Relaxed structures: WTe2

Hydrostatic pressure was applied to WTe2. The atoms and the lattice relaxed at each pressure.

WTe2 (P63/mmc), relaxed in LDA (GPAW):
{"group": "P6_3/mmc", "cell": {"a": 3.465, "c": 13.785}, "sites": [["Te", "4f", "1/3", "2/3", 0.6194], ["W", "2c", "1/3", "2/3", 0.25]]}

WTe2 (P63/mmc), at 1 GPa, relaxed in r2SCAN+rVV10 (VASP):
{"group": "P6_3/mmc", "cell": {"a": 3.529, "c": 14.005}, "sites": [["Te", "4f", "1/3", "2/3", 0.6212], ["W", "2c", "1/3", "2/3", 0.25]]}

WTe2 (P63/mmc), at 1 GPa, relaxed in rev-vdW-DF2 (VASP):
{"group": "P6_3/mmc", "cell": {"a": 3.519, "c": 13.898}, "sites": [["Te", "4f", "1/3", "2/3", 0.6186], ["W", "2c", "1/3", "2/3", 0.25]]}

WTe2 (P63/mmc), at 1 GPa, relaxed in LDA (GPAW):
{"group": "P6_3/mmc", "cell": {"a": 3.451, "c": 13.599}, "sites": [["Te", "4f", "1/3", "2/3", 0.6174], ["W", "2c", "1/3", "2/3", 0.25]]}

WTe2 (P63/mmc), at 2 GPa, relaxed in r2SCAN+rVV10 (VASP):
{"group": "P6_3/mmc", "cell": {"a": 3.514, "c": 13.834}, "sites": [["Te", "4f", "1/3", "2/3", 0.6195], ["W", "2c", "1/3", "2/3", 0.25]]}

WTe2 (P63/mmc), at 2 GPa, relaxed in rev-vdW-DF2 (VASP):
{"group": "P6_3/mmc", "cell": {"a": 3.504, "c": 13.745}, "sites": [["Te", "4f", "1/3", "2/3", 0.617], ["W", "2c", "1/3", "2/3", 0.25]]}

WTe2 (P63/mmc), at 2 GPa, relaxed in LDA (GPAW):
{"group": "P6_3/mmc", "cell": {"a": 3.437, "c": 13.466}, "sites": [["Te", "4f", "1/3", "2/3", 0.6159], ["W", "2c", "1/3", "2/3", 0.25]]}

WTe2 (P63/mmc), at 3 GPa, relaxed in r2SCAN+rVV10 (VASP):
{"group": "P6_3/mmc", "cell": {"a": 3.5, "c": 13.699}, "sites": [["Te", "4f", "1/3", "2/3", 0.618], ["W", "2c", "1/3", "2/3", 0.25]]}

WTe2 (P63/mmc), at 3 GPa, relaxed in rev-vdW-DF2 (VASP):
{"group": "P6_3/mmc", "cell": {"a": 3.489, "c": 13.628}, "sites": [["Te", "4f", "1/3", "2/3", 0.6157], ["W", "2c", "1/3", "2/3", 0.25]]}

WTe2 (P63/mmc), at 3 GPa, relaxed in LDA (GPAW):
{"group": "P6_3/mmc", "cell": {"a": 3.424, "c": 13.36}, "sites": [["Te", "4f", "1/3", "2/3", 0.6147], ["W", "2c", "1/3", "2/3", 0.25]]}

WTe2 (P63/mmc), at 4 GPa, relaxed in r2SCAN+rVV10 (VASP):
{"group": "P6_3/mmc", "cell": {"a": 3.486, "c": 13.59}, "sites": [["Te", "4f", "1/3", "2/3", 0.6168], ["W", "2c", "1/3", "2/3", 0.25]]}

WTe2 (P63/mmc), at 4 GPa, relaxed in rev-vdW-DF2 (VASP):
{"group": "P6_3/mmc", "cell": {"a": 3.475, "c": 13.526}, "sites": [["Te", "4f", "1/3", "2/3", 0.6145], ["W", "2c", "1/3", "2/3", 0.25]]}

WTe2 (P63/mmc), at 4 GPa, relaxed in LDA (GPAW):
{"group": "P6_3/mmc", "cell": {"a": 3.412, "c": 13.272}, "sites": [["Te", "4f", "1/3", "2/3", 0.6136], ["W", "2c", "1/3", "2/3", 0.25]]}
